HgPbZn2Te4 (C2/m)

HgPbZn2Te4 was modelled from CdSnZn2Te4 (C2/m; itself made from CdTe by substitution) by replacing Cd by Hg, then replacing Sn by Pb.

We optimised the atoms and lattice with plane-wave r2SCAN in VASP, keeping the symmetry. We then ran N12 (VASP) on the result. For comparison we relaxed it with PBEsol (GPAW) and the machine-learned potential PET-OMAD-S.

Computing times, on virtual CPUs of a shared AMD EPYC server
Method | k-points | One run
r2SCAN (VASP) | 9×9×5 | not given
r2SCAN (GPAW) | 9×9×5 | 14 min on 8 CPUs
PBEsol (GPAW) | 9×9×5 | 3.5 min on 8 CPUs
N12 (VASP) | 9×9×5 | not given
HSE06 (VASP) | 5×5×3 | not given
PET-OMAD-S | n/a | under 1 s on 1 CPU
One run is the wall time to compute the 8-atom cell from scratch, at fixed geometry with those k-points, plus any analysis of its bands, orbitals and charges, which differs between methods.

A machine-learned potential finds that this structure, once disturbed, distorts and gains at least 76 meV per atom. N12 is a nonseparable gradient functional of the Minnesota family, fitted to molecules and solids. The density of states is a broadened average over interpolated bands, and can be 20% or more from the value at the Fermi level itself.

Formation energy (eV/atom): r2SCAN gives −0.240, PBEsol gives −0.182, PET-OMAD-S gives −0.179
Volume per atom (Å³): r2SCAN gives 27.27, PBEsol gives 26.03, PET-OMAD-S gives 26.11
Bulk modulus (GPa): PET-OMAD-S gives 53
Density of states at E_F (states/eV per atom): r2SCAN gives 0.30, PBEsol gives 0.34, N12 gives 0.37

It has no band gap in r2SCAN, and the states at the Fermi level are mainly Te p.

At 0 K, PET-OMAD-S finds it unstable, with imaginary vibration in a supercell of 64 atoms (down to 27i cm⁻¹).

Monoclinic, C2/m (No. 12), with a = 14.354 Å, b = 4.229 Å, c = 7.292 Å, β = 99.7°
Zn 4i (0.7406, 0, 0.249)
Hg 2d (0, 1/2, 1/2)
Pb 2a (0, 0, 0)
Te 4i (0.1385, 0, 0.387), 4i (0.3578, 0, 0.126)